Crystal record: HfTa5Ag2 (P-4m2)

This crystal was modelled from Ta3Pd (Pm-3n) by replacing Pd by Ag, then replacing 16.7% of the Ta by Hf in an ordered pattern.

r2SCAN: meta-GGA DFT, gave the structure
HSE06: hybrid DFT, at the r2SCAN geometry
PBEsol: plane-wave DFT, relaxed for itself
PET-OMAD-S: machine-learned potential, relaxed for itself

Computing times, on virtual CPUs of a shared AMD EPYC server
Method | k-points | One run
r2SCAN | 8×8×8 | 1.9 min on 1 CPU
PBEsol | 8×8×8 | 73 s on 1 CPU
r2SCAN+SOC | 8×8×8 | 2.4 min on 2 CPUs
HSE06 | 7×7×7 | 74 s on 8 CPUs
PET-OMAD-S | n/a | under 1 s on 1 CPU
One run is the wall time to compute the 8-atom cell from scratch, at fixed geometry with those k-points, plus any analysis of its bands, orbitals and charges, which differs between methods.

HSE06 tends to make a metal's bands too wide and its moments too large, so a GGA is often nearer to measurement. The density of states is a broadened average over interpolated bands, and can be 20% or more from the value at the Fermi level itself.

Property | r2SCAN | HSE06 | PBEsol | PET-OMAD-S
Formation energy (eV/atom) | 0.231 | n/a | 0.183 | 0.211
Volume per atom (Å³) | 18.14 | n/a | 17.76 | 17.72
Bulk modulus (GPa) | n/a | n/a | n/a | 168
Density of states within 0.4 eV of E_F (states/eV per atom) | 0.96 | 0.83 | 1.01 | n/a

It has no band gap in r2SCAN, and the states at the Fermi level are mainly Ta d. It has none in HSE06 either.

At 0 K, PET-OMAD-S finds no imaginary vibration in a supercell of 64 atoms. In r2SCAN it is unstable against its elements.

data_HfTa5Ag2
_symmetry_space_group_name_H-M 'P-4m2'
_symmetry_Int_Tables_number 115
_cell_length_a 5.237
_cell_length_b 5.237
_cell_length_c 5.29
_cell_angle_alpha 90
_cell_angle_beta 90
_cell_angle_gamma 90
loop_
_atom_site_label
_atom_site_fract_x
_atom_site_fract_y
_atom_site_fract_z
Ag1 0 0.5 0.2385
Hf1 0 0 0
Ta1 0 0 0.5
Ta2 0.5 0.2494 0.2662